Relaxed structures: HfSn2S6

In HfSn2S6, every Hf atom was replaced by Ti, Nb or Mo. Each began in the structure of HfSn2S6, and the atoms and the lattice relaxed within its symmetry.

HfSn2S6 (P-31m), relaxed in r2SCAN+rVV10 (VASP):
{"group": "P-31m", "cell": {"a": 6.34, "c": 5.975}, "sites": [["Hf", "1a", 0, 0, 0], ["S", "6k", 0, 0.3331, 0.2439], ["Sn", "2c", "1/3", "2/3", 0]]}

HfSn2S6 (P-31m), relaxed in rev-vdW-DF2 (VASP):
{"group": "P-31m", "cell": {"a": 6.365, "c": 5.914}, "sites": [["Hf", "1a", 0, 0, 0], ["S", "6k", 0, 0.3313, 0.2496], ["Sn", "2c", "1/3", "2/3", 0]]}

TiSn2S6 (P-31m), relaxed in r2SCAN+rVV10 (VASP):
{"group": "P-31m", "cell": {"a": 6.247, "c": 5.895}, "sites": [["S", "6k", 0, 0.3221, 0.2435], ["Sn", "2c", "1/3", "2/3", 0], ["Ti", "1a", 0, 0, 0]]}

TiSn2S6 (P-31m), relaxed in rev-vdW-DF2 (VASP):
{"group": "P-31m", "cell": {"a": 6.283, "c": 5.761}, "sites": [["S", "6k", 0, 0.3192, 0.251], ["Sn", "2c", "1/3", "2/3", 0], ["Ti", "1a", 0, 0, 0]]}

NbSn2S6 (P-31m), relaxed in r2SCAN+rVV10 (VASP):
{"group": "P-31m", "cell": {"a": 6.345, "c": 5.831}, "sites": [["Nb", "1a", 0, 0, 0], ["S", "6k", 0, 0.3205, 0.2451], ["Sn", "2c", "1/3", "2/3", 0]]}

NbSn2S6 (P-31m), relaxed in rev-vdW-DF2 (VASP):
{"group": "P-31m", "cell": {"a": 6.376, "c": 5.737}, "sites": [["Nb", "1a", 0, 0, 0], ["S", "6k", 0, 0.3173, 0.2519], ["Sn", "2c", "1/3", "2/3", 0]]}

MoSn2S6 (P-31m), relaxed in rev-vdW-DF2 (VASP):
{"group": "P-31m", "cell": {"a": 6.391, "c": 5.513}, "sites": [["Mo", "1a", 0, 0, 0], ["S", "6k", 0, 0.3084, 0.2551], ["Sn", "2c", "1/3", "2/3", 0]]}

TiSn2S6 (P-31m), held on the lattice of HfSn2S6, relaxed in r2SCAN+rVV10 (VASP):
{"group": "P-31m", "cell": {"a": 6.34, "c": 5.975}, "sites": [["S", "6k", 0, 0.3224, 0.237], ["Sn", "2c", "1/3", "2/3", 0], ["Ti", "1a", 0, 0, 0]]}

TiSn2S6 (P-31m), held on the lattice of HfSn2S6, relaxed in rev-vdW-DF2 (VASP):
{"group": "P-31m", "cell": {"a": 6.365, "c": 5.916}, "sites": [["S", "6k", 0, 0.3195, 0.2419], ["Sn", "2c", "1/3", "2/3", 0], ["Ti", "1a", 0, 0, 0]]}
